Relaxed structures from a DFT study of interstitial Au in BN (P63/mmc)

They can include metastable forms and reference structures, such as a clean host or a free molecule. Learned potentials proposed many of the starting structures, and made any amorphous part.

A periodic cell (AuB48N48, net moment 1 μB), relaxed in DD-RSH-CAM:
97
Lattice="3.7508 -6.4965 6.5286 -7.5016 0 6.5286 -5.001 -8.662 0" pbc="T T T"
B -2.495 -7.212 1.723
N -2.489 -5.767 1.715
B -1.24 -5.038 1.707
N -4.988 -5.765 1.792
B -3.738 -5.045 1.751
N -3.738 -3.603 1.775
N -1.238 -3.598 1.849
B -3.728 -9.382 1.92
N -3.741 -7.934 1.87
B -4.99 -7.201 1.946
B -2.497 -2.883 1.927
B 0.024 -2.885 1.903
N -6.242 -7.895 2.141
N -2.52 -1.453 2.124
N 0.047 -1.458 2.129
B -1.236 -0.713 2.056
N 0.004 -7.21 4.614
N 1.256 -5.037 4.631
B 0.007 -5.765 4.698
B -3.739 -12.263 4.811
N -2.487 -11.542 4.824
N -1.235 -9.374 4.809
B -1.239 -7.931 4.784
B -6.239 -3.601 4.79
B -4.991 -1.433 4.816
N -4.986 -11.547 4.944
B -2.486 -10.098 4.884
N -8.746 -9.375 4.942
B -8.745 -7.931 4.92
N -2.484 -7.21 4.902
B -7.493 -5.764 4.896
B -2.486 -5.767 4.909
N -6.242 -5.042 4.894
N -3.739 -5.046 4.944
N -1.234 -5.047 4.866
B -3.74 -3.602 4.935
B -1.238 -3.603 4.938
N -4.991 -2.877 4.857
B -7.491 -10.097 4.984
B -4.987 -10.101 4.983
N -6.239 -9.376 5.016
N -3.734 -9.377 4.971
B -6.242 -7.93 4.994
B -3.736 -7.933 4.965
N -7.496 -7.206 4.97
N -4.987 -7.209 4.993
B -4.991 -5.766 4.95
N -2.49 -2.881 4.981
Au 2.523 -7.207 6.459
N -6.243 -7.93 8.043
N -3.734 -7.933 8.05
B -4.988 -7.209 8.036
N -4.989 -5.763 8.05
N -6.236 -12.265 8.146
B -7.487 -11.542 8.112
N -7.49 -10.098 8.097
N -4.987 -10.098 8.087
B -6.239 -9.375 8.066
B -3.734 -9.378 8.091
B -7.496 -7.207 8.095
B -2.483 -7.211 8.119
N -7.494 -5.762 8.131
N -2.482 -5.766 8.111
B -6.24 -5.041 8.124
B -3.735 -5.044 8.081
N -3.738 -3.6 8.111
B -4.986 -11.541 8.163
N -2.483 -10.1 8.158
B -8.741 -9.376 8.16
B -1.235 -9.376 8.229
N -8.746 -7.931 8.153
N -1.236 -7.932 8.233
B -1.229 -5.048 8.196
N -6.238 -3.601 8.232
B -4.988 -2.878 8.197
N -3.739 -12.261 8.276
B -2.486 -11.541 8.251
N -9.988 -10.098 8.259
B -3.738 -13.695 8.448
B 0.005 -7.217 8.425
N 0.016 -5.769 8.359
N -4.987 -7.208 10.762
B -6.254 -7.938 11.007
B -3.722 -7.942 11.02
B -4.992 -5.747 11.023
N -8.737 -13.701 11.129
N -6.243 -9.379 11.115
N -3.735 -9.384 11.135
B -7.486 -14.425 11.206
B -4.99 -10.102 11.187
N -2.482 -7.208 11.154
B -8.741 -12.262 11.272
B -6.242 -12.261 11.338
N -7.492 -11.539 11.309
N -4.991 -11.537 11.338
B -7.49 -10.097 11.262
N -6.244 -13.705 11.358

A periodic cell (AuB48N48, charge -1), relaxed in DD-RSH-CAM:
97
Lattice="3.7508 -6.4965 6.5286 -7.5016 0 6.5286 -5.001 -8.662 0" pbc="T T T"
N -3.726 -7.944 1.51
B -4.977 -7.219 1.54
B -2.471 -7.218 1.529
N -4.979 -5.775 1.531
N -2.472 -5.774 1.484
B -3.723 -5.05 1.534
B -1.219 -5.056 1.535
N -1.221 -3.607 1.516
B -3.721 -9.386 1.557
N -6.23 -7.941 1.606
N -3.727 -3.601 1.554
B -2.474 -2.885 1.564
B 0.031 -2.892 1.57
N -2.476 -1.441 1.642
N 0.028 -1.446 1.56
B -1.225 -0.723 1.599
N -2.503 -7.237 4.288
N -3.804 -4.989 4.321
N -1.209 -4.993 4.311
B -3.741 -7.912 4.521
B -1.269 -7.913 4.547
B -1.243 -3.584 4.543
N -5 -7.181 4.621
B -5.006 -5.724 4.561
B -2.506 -5.743 4.578
B -0.007 -5.724 4.574
B -3.771 -3.584 4.579
N -2.506 -2.86 4.644
N -5.002 -11.513 4.711
B -5.002 -10.073 4.74
N -3.755 -9.354 4.692
N -1.254 -9.355 4.741
N -0.012 -7.18 4.655
B -3.758 -12.237 4.796
B -7.503 -10.087 4.799
B -2.507 -10.072 4.771
N -6.254 -9.351 4.784
B -6.241 -7.902 4.781
N -6.261 -5.018 4.772
N 1.246 -5.017 4.791
B -6.257 -3.577 4.843
N -5.009 -2.854 4.805
N -2.507 -11.514 4.878
N -8.752 -9.358 4.917
N -7.497 -7.186 4.892
B -7.502 -5.74 4.883
B -5.005 -1.418 4.927
B -8.747 -7.912 4.958
Au -2.485 -5.764 6.638
N -9.971 -10.112 8.147
B -8.719 -9.387 8.146
N -8.717 -7.946 8.064
B -7.467 -7.222 8.119
N -7.463 -5.779 8.091
N -3.726 -12.274 8.239
B -2.475 -11.549 8.157
N -7.471 -10.112 8.239
N -2.473 -10.104 8.22
B -6.22 -9.387 8.238
B -1.22 -9.378 8.232
N -6.217 -7.944 8.215
B -6.216 -5.06 8.231
N -6.219 -3.614 8.185
B -3.728 -13.719 8.266
B -4.976 -11.554 8.323
N -4.971 -10.11 8.272
B -3.721 -9.382 8.31
B -4.967 -2.893 8.26
B -7.473 -11.55 8.403
N -1.216 -7.947 8.428
B -4.973 -7.223 8.378
B 0.031 -7.221 8.356
N -4.979 -5.779 8.438
N -6.221 -12.268 8.487
N -3.725 -7.948 8.465
N 0.036 -5.778 8.453
N -3.726 -3.604 8.461
B -2.47 -7.218 8.561
B -3.72 -5.057 8.562
B -1.221 -5.057 8.587
N -2.47 -5.779 8.927
B -7.512 -10.071 11.399
N -6.262 -9.346 11.419
B -6.274 -7.897 11.364
B -5.013 -5.738 11.45
B -7.506 -14.406 11.538
N -8.762 -13.681 11.538
B -8.76 -12.237 11.482
B -6.255 -12.24 11.516
N -7.507 -11.515 11.487
N -5.005 -11.515 11.48
B -5.01 -10.07 11.461
N -3.759 -9.351 11.466
B -3.761 -7.907 11.5
N -5.015 -7.184 11.462
N -2.506 -7.192 11.547
N -6.248 -13.684 11.55

A periodic cell (AuB48N48, charge -2, net moment 1 μB), relaxed in DD-RSH-CAM:
97
Lattice="3.7508 -6.4965 6.5286 -7.5016 0 6.5286 -5.001 -8.662 0" pbc="T T T"
B -2.499 -7.216 1.711
N -2.488 -5.769 1.716
B -3.735 -5.046 1.748
B -1.232 -5.04 1.719
N -3.746 -7.934 1.845
N -4.985 -5.762 1.785
N -3.735 -3.607 1.771
N -1.234 -3.598 1.837
B -3.735 -9.387 1.891
B -4.999 -7.2 1.933
B -2.494 -2.878 1.915
B 0.027 -2.874 1.881
B -1.239 -0.706 1.918
N -6.242 -7.885 2.111
N -2.521 -1.458 2.089
N 0.049 -1.454 2.087
N 0.017 -7.2 4.604
N 1.256 -5.053 4.611
B 0.007 -5.764 4.684
B -3.735 -12.287 4.795
N -2.486 -11.548 4.811
N -1.229 -9.373 4.802
B -1.215 -7.922 4.781
B -6.262 -3.586 4.785
B -5.013 -1.422 4.801
N -4.984 -11.553 4.938
B -2.479 -10.101 4.877
N -8.752 -9.372 4.938
B -8.745 -7.93 4.924
N -2.477 -7.209 4.911
B -7.493 -5.766 4.902
B -2.488 -5.764 4.918
N -6.246 -5.036 4.904
N -1.243 -5.042 4.863
B -3.751 -3.595 4.937
B -1.24 -3.603 4.934
N -5 -2.871 4.852
B -7.496 -10.095 4.974
B -4.986 -10.104 4.976
N -6.239 -9.377 5.021
N -3.731 -9.379 4.974
B -6.237 -7.93 5.009
B -3.731 -7.931 4.984
N -7.494 -7.209 4.986
N -4.984 -7.208 5.004
B -4.996 -5.763 4.971
N -3.743 -5.042 4.954
N -2.494 -2.88 4.978
Au 2.518 -7.226 6.295
N -6.237 -12.265 8.15
B -7.491 -11.541 8.101
N -7.497 -10.101 8.087
N -4.988 -10.095 8.133
B -8.744 -9.376 8.147
B -6.246 -9.362 8.122
N -8.754 -7.933 8.145
B -3.75 -5.047 8.135
N -3.739 -3.595 8.099
B -4.988 -11.533 8.178
B -2.485 -11.539 8.248
N -9.989 -10.097 8.236
N -2.477 -10.104 8.159
B -3.728 -9.364 8.152
B -1.231 -9.379 8.228
N -6.261 -7.942 8.169
N -3.717 -7.944 8.176
N -1.228 -7.939 8.227
B -7.487 -7.219 8.153
B -2.489 -7.224 8.178
N -7.491 -5.764 8.18
N -2.484 -5.769 8.157
N -4.987 -5.747 8.172
B -1.234 -5.053 8.207
B -6.225 -5.044 8.178
N -6.239 -3.595 8.217
B -4.991 -2.878 8.181
N -3.739 -12.254 8.277
N 0.018 -5.768 8.348
B -3.732 -13.693 8.439
B 0.012 -7.223 8.407
B -4.989 -7.212 8.582
N -4.992 -7.204 10.221
B -6.17 -7.895 11.007
B -3.811 -7.892 11.017
B -4.988 -5.84 11.007
N -8.733 -13.712 11.11
N -6.228 -9.381 11.096
N -3.749 -9.378 11.117
N -2.494 -7.199 11.137
B -7.486 -14.426 11.19
B -7.471 -10.089 11.246
B -4.988 -10.105 11.169
B -8.738 -12.28 11.255
B -6.239 -12.263 11.328
N -7.488 -11.541 11.295
N -4.989 -11.546 11.332
N -6.238 -13.702 11.352

A periodic cell (AuB48N48, charge -3), relaxed in DD-RSH-CAM:
97
Lattice="3.7508 -6.4965 6.5286 -7.5016 0 6.5286 -5.001 -8.662 0" pbc="T T T"
N -2.493 -5.764 1.75
B -3.737 -5.038 1.746
N -3.733 -3.598 1.731
B -3.889 -9.418 1.813
B -2.519 -7.223 1.765
N -4.989 -5.748 1.778
B -1.234 -5.039 1.778
N -3.764 -7.918 1.912
B -4.992 -7.186 1.942
N -1.238 -3.593 1.905
B -2.488 -2.871 1.88
N -2.488 -1.444 1.979
B -1.164 -0.746 2.049
N -6.236 -7.904 2.069
B 0.011 -2.847 2.054
N -4.975 -10.127 2.734
B -4.985 -10.108 4.396
N 0.024 -7.208 4.732
B -6.268 -3.583 4.744
B -5.018 -1.414 4.72
B -3.752 -12.302 4.81
N -4.993 -11.576 4.818
N -2.497 -11.55 4.8
B -2.5 -10.093 4.838
N -6.262 -9.369 4.82
N -3.727 -9.368 4.827
B 0.01 -5.767 4.8
N 1.263 -5.085 4.771
N -5.01 -2.865 4.793
B -7.498 -10.079 4.867
N -8.765 -9.362 4.86
N -1.233 -9.371 4.853
B -8.753 -7.92 4.852
B -6.25 -7.945 4.898
B -3.74 -7.946 4.907
B -1.226 -7.925 4.851
N -7.503 -7.201 4.927
N -4.997 -7.206 4.918
N -2.485 -7.206 4.941
B -7.504 -5.762 4.876
B -5.006 -5.766 4.927
B -2.498 -5.763 4.942
N -6.257 -5.032 4.871
N -3.755 -5.036 4.936
N -1.252 -5.048 4.916
B -3.758 -3.586 4.889
B -1.236 -3.6 4.891
N -2.505 -2.873 4.894
Au 3.236 -7.262 6.503
N -6.238 -12.267 8.123
B -7.499 -11.543 8.105
B -4.986 -11.537 8.143
N -7.517 -10.102 8.101
N -4.996 -10.098 8.143
N -2.484 -10.095 8.134
B -6.26 -9.366 8.134
N -3.745 -3.598 8.133
N -3.732 -12.262 8.223
B -2.485 -11.531 8.214
N -10.041 -10.103 8.241
B -8.791 -9.389 8.167
B -3.74 -9.357 8.154
B -1.231 -9.374 8.184
N -8.768 -7.939 8.181
N -6.271 -7.944 8.21
N -3.728 -7.936 8.222
N -1.219 -7.934 8.167
B -7.501 -7.225 8.2
B -2.492 -7.223 8.175
N -2.485 -5.769 8.151
N -4.997 -5.743 8.231
B -1.231 -5.054 8.165
B -3.757 -5.047 8.17
B -5.001 -2.869 8.248
B 0.038 -7.221 8.302
N -7.495 -5.765 8.257
N 0.025 -5.77 8.264
B -6.233 -5.031 8.266
N -6.256 -3.579 8.343
B -3.719 -13.71 8.354
B -5.008 -7.209 8.655
N -5.027 -7.212 10.298
B -3.811 -7.89 10.99
N -2.484 -7.19 11.001
B -7.487 -14.415 11.126
N -8.732 -13.713 11.135
N -3.754 -9.38 11.071
B -6.194 -7.898 11.061
B -4.993 -10.092 11.186
N -6.235 -9.364 11.183
B -4.978 -5.903 11.203
N -6.243 -13.691 11.292
B -8.755 -12.281 11.265
B -6.248 -12.253 11.318
N -7.496 -11.536 11.309
N -4.998 -11.533 11.332
B -7.484 -10.084 11.305

A periodic cell (AuB48N48, charge +3), relaxed in DD-RSH-CAM:
97
Lattice="3.7508 -6.4965 6.5286 -7.5016 0 6.5286 -5.001 -8.662 0" pbc="T T T"
Au -0.005 0 0.003
N -1.249 -3.598 1.643
B 0.002 -2.919 1.627
B -1.246 -5.054 1.666
N -3.752 -3.609 1.704
B -2.511 -2.895 1.713
N 0.008 -1.405 1.717
N -6.231 -7.941 1.781
N -4.995 -5.769 1.839
N -2.493 -5.768 1.769
B -3.738 -5.043 1.78
N -2.515 -1.447 1.787
B -2.46 -7.198 1.877
B -1.303 -0.742 1.884
B -3.682 -9.368 1.966
B -4.959 -7.172 1.993
N -3.715 -7.923 2.066
N 1.237 -5.049 4.712
B -3.757 -12.265 4.848
B -8.732 -7.935 4.836
N -0.006 -7.217 4.78
B -0.021 -5.775 4.782
B -6.248 -3.613 4.814
N -2.498 -11.555 4.916
N -4.995 -11.544 4.893
B -7.493 -10.104 4.915
B -4.994 -10.1 4.931
B -2.495 -10.099 4.931
N -8.753 -9.377 4.886
N -6.245 -9.378 4.902
N -3.744 -9.381 4.926
N -1.248 -9.384 4.908
B -6.242 -7.934 4.919
B -3.742 -7.933 4.94
B -1.253 -7.937 4.89
N -7.494 -7.213 4.874
N -4.995 -7.209 4.915
N -2.495 -7.213 4.944
B -7.498 -5.769 4.857
B -4.993 -5.764 4.919
B -2.498 -5.77 4.928
N -6.249 -5.044 4.873
N -3.745 -5.044 4.932
N -1.25 -5.045 4.885
B -3.74 -3.607 4.917
B -1.248 -3.604 4.905
N -5.001 -2.879 4.879
N -2.497 -2.879 4.922
B -4.97 -1.46 4.856
N -6.257 -12.277 8.13
B -7.506 -11.552 8.145
B -5.013 -11.55 8.137
N -5.005 -10.113 8.121
B -6.253 -9.388 8.122
B -3.758 -9.392 8.135
N -6.258 -7.945 8.106
N -3.759 -7.947 8.136
B -5.012 -7.223 8.11
B -2.511 -7.223 8.135
N -7.505 -5.772 8.143
N -5.009 -5.775 8.123
B -6.257 -5.058 8.119
B -3.759 -5.056 8.118
B -1.261 -5.052 8.139
N -6.255 -3.601 8.135
B -3.784 -13.695 8.205
N -3.751 -12.276 8.178
B -2.503 -11.544 8.242
N -7.502 -10.11 8.163
N -2.503 -10.113 8.183
B -1.256 -9.387 8.201
N -1.259 -7.943 8.185
B -7.498 -7.219 8.16
B -0.021 -7.221 8.226
N -2.508 -5.779 8.15
N 0 -5.779 8.173
N -3.759 -3.612 8.154
B -4.996 -2.891 8.2
N -9.992 -10.107 8.337
B -8.733 -9.383 8.265
N -8.745 -7.941 8.268
N -5.036 -7.233 10.987
B -3.794 -7.986 11.063
B -5.071 -5.789 11.086
B -7.45 -14.412 11.178
N -3.756 -9.389 11.217
B -6.29 -7.959 11.172
N -8.762 -13.752 11.338
N -6.237 -13.709 11.276
B -6.242 -12.261 11.347
B -5.014 -10.113 11.276
N -6.259 -9.39 11.283
N -2.524 -7.214 11.279
B -8.756 -12.237 11.428
N -7.505 -11.559 11.413
N -5.002 -11.547 11.355
B -7.507 -10.102 11.387

A periodic cell (AuB48N48, net moment 1 μB), relaxed in r2SCAN+rVV10 with forces of up to 0.10 eV/Å left:
97
Lattice="3.7508 -6.4965 6.5286 -7.5016 0 6.5286 -5.001 -8.662 0" pbc="T T T"
B -2.519 -7.215 1.703
N -2.514 -5.769 1.677
B -3.763 -5.048 1.721
B -1.263 -5.041 1.677
N -5.014 -5.771 1.768
N -3.763 -3.603 1.752
N -1.262 -3.602 1.844
B -3.753 -9.384 1.934
N -3.765 -7.936 1.873
B -2.52 -2.889 1.931
B -0.002 -2.888 1.906
B -5.014 -7.204 1.951
B -1.262 -0.718 2.091
N -6.267 -7.899 2.172
N -2.546 -1.458 2.157
N 0.021 -1.461 2.157
N -0.023 -7.211 4.588
N 1.232 -5.039 4.618
B -0.018 -5.766 4.682
B -3.764 -12.268 4.828
N -1.259 -9.378 4.825
B -1.263 -7.934 4.78
B -6.263 -3.606 4.785
B -5.015 -1.437 4.828
N -2.511 -11.547 4.853
B -2.51 -10.102 4.913
N -2.51 -7.214 4.901
B -7.517 -5.768 4.919
B -2.51 -5.772 4.909
N -1.258 -5.052 4.87
N -6.265 -5.046 4.901
N -3.761 -5.05 4.945
B -3.764 -3.606 4.949
N -5.014 -2.882 4.862
N -5.009 -11.552 4.983
B -7.517 -10.103 5.026
B -5.011 -10.106 5.024
N -8.771 -9.378 4.98
N -3.758 -9.381 5.002
B -8.77 -7.934 4.961
B -6.265 -7.935 5.031
B -3.76 -7.936 4.983
N -7.519 -7.21 5.009
N -5.011 -7.213 5.012
B -5.014 -5.77 4.958
B -1.261 -3.609 4.965
N -2.513 -2.887 5.016
N -6.263 -9.381 5.06
Au 2.492 -7.21 6.465
N -6.267 -7.933 8.013
N -3.758 -7.936 8.016
B -5.012 -7.21 8.004
N -5.014 -5.763 8.011
B -7.512 -11.543 8.109
N -7.516 -10.099 8.092
N -5.012 -10.102 8.069
N -2.509 -10.104 8.123
B -6.264 -9.378 8.052
B -3.759 -9.381 8.059
N -8.77 -7.933 8.131
B -7.519 -7.209 8.06
B -2.505 -7.213 8.098
N -7.517 -5.763 8.09
N -2.505 -5.768 8.096
B -6.265 -5.041 8.091
B -3.759 -5.045 8.054
N -3.762 -3.601 8.098
N -6.262 -12.267 8.152
B -5.011 -11.545 8.158
B -2.512 -11.544 8.233
B -8.767 -9.378 8.15
B -1.261 -9.38 8.206
N -1.257 -7.935 8.223
B -1.254 -5.049 8.203
N -6.265 -3.6 8.213
B -5.013 -2.881 8.189
N -3.764 -12.264 8.274
N -10.014 -10.1 8.262
B -0.02 -7.219 8.443
N -0.011 -5.77 8.386
B -3.765 -13.697 8.472
N -5.011 -7.211 10.734
B -6.28 -7.943 10.993
B -3.746 -7.944 11.008
B -5.014 -5.751 11.014
N -8.758 -13.701 11.124
N -6.266 -9.386 11.106
N -3.756 -9.389 11.115
N -2.502 -7.211 11.145
B -7.508 -14.427 11.211
B -5.013 -10.107 11.182
B -8.764 -12.265 11.289
N -7.514 -11.542 11.342
B -7.513 -10.1 11.275
N -6.269 -13.709 11.393
B -6.265 -12.264 11.371
N -5.014 -11.54 11.365

A periodic cell (AuB48N48, net moment 1 μB), relaxed in r2SCAN+rVV10 with forces of up to 0.15 eV/Å left:
97
Lattice="3.7508 -6.4965 6.5286 -7.5016 0 6.5286 -5.001 -8.662 0" pbc="T T T"
N -3.764 -7.952 1.513
B -5.015 -7.226 1.539
B -2.511 -7.228 1.502
N -5.017 -5.782 1.527
N -2.513 -5.782 1.473
B -3.765 -5.055 1.509
B -1.259 -5.063 1.507
N -3.766 -3.608 1.549
N -1.26 -3.617 1.515
B -3.76 -9.395 1.563
N -6.266 -7.949 1.613
B -2.511 -2.893 1.562
B -0.01 -2.895 1.574
N -0.014 -1.451 1.572
N -2.519 -1.45 1.649
B -1.266 -0.73 1.607
N -2.512 -7.261 4.36
B -2.514 -5.782 4.446
N -3.796 -5.039 4.372
N -1.231 -5.043 4.381
B -3.765 -7.958 4.562
B -1.261 -7.958 4.592
N -5.014 -7.226 4.642
B -5.025 -5.778 4.589
B -0.003 -5.775 4.625
B -3.773 -3.61 4.614
B -1.252 -3.611 4.589
N -3.762 -9.392 4.738
N -0.015 -7.223 4.689
N -2.512 -2.898 4.672
B -3.765 -12.279 4.846
N -5.012 -11.555 4.762
B -7.514 -10.121 4.832
B -5.014 -10.112 4.783
B -2.514 -10.115 4.813
N -6.264 -9.393 4.824
N -1.264 -9.391 4.783
B -6.259 -7.947 4.809
N -6.263 -5.062 4.797
N 1.235 -5.061 4.847
N -5.013 -2.901 4.84
N -2.517 -11.555 4.929
N -7.509 -7.228 4.92
B -7.511 -5.784 4.908
B -6.266 -3.619 4.87
N -8.76 -9.398 4.955
B -8.76 -7.952 4.991
B -5.01 -1.46 4.962
Au -2.53 -5.789 6.596
B -8.762 -9.393 8.145
N -8.757 -7.952 8.054
B -7.508 -7.226 8.107
N -7.504 -5.783 8.081
N -3.766 -12.28 8.238
B -2.514 -11.558 8.152
N -10.011 -10.12 8.154
N -7.514 -10.118 8.239
N -2.515 -10.113 8.217
B -6.262 -9.396 8.238
B -1.263 -9.392 8.236
N -6.261 -7.951 8.21
B -6.258 -5.065 8.235
N -6.264 -3.622 8.193
B -3.76 -13.724 8.273
B -5.012 -11.556 8.326
N -5.011 -10.114 8.268
B -3.762 -9.391 8.314
B -5.015 -2.897 8.274
B -7.511 -11.551 8.418
N -1.252 -7.959 8.437
B -5.021 -7.233 8.39
B -0.005 -7.227 8.372
N -5.02 -5.788 8.448
N -6.258 -12.273 8.49
N -3.768 -7.955 8.474
N -0.001 -5.782 8.46
N -3.768 -3.605 8.474
B -2.508 -7.247 8.572
B -3.778 -5.05 8.578
B -1.248 -5.055 8.59
N -2.514 -5.787 8.852
B -7.517 -10.111 11.434
N -6.267 -9.389 11.45
B -6.273 -7.944 11.4
B -8.768 -12.277 11.528
B -6.262 -12.278 11.544
N -7.515 -11.554 11.522
N -5.01 -11.558 11.503
B -5.016 -10.114 11.49
N -3.764 -9.393 11.498
B -3.767 -7.95 11.538
N -5.021 -7.227 11.506
B -5.019 -5.782 11.501
B -7.514 -14.449 11.583
N -8.768 -13.722 11.578
N -6.261 -13.723 11.576
N -2.511 -7.234 11.578
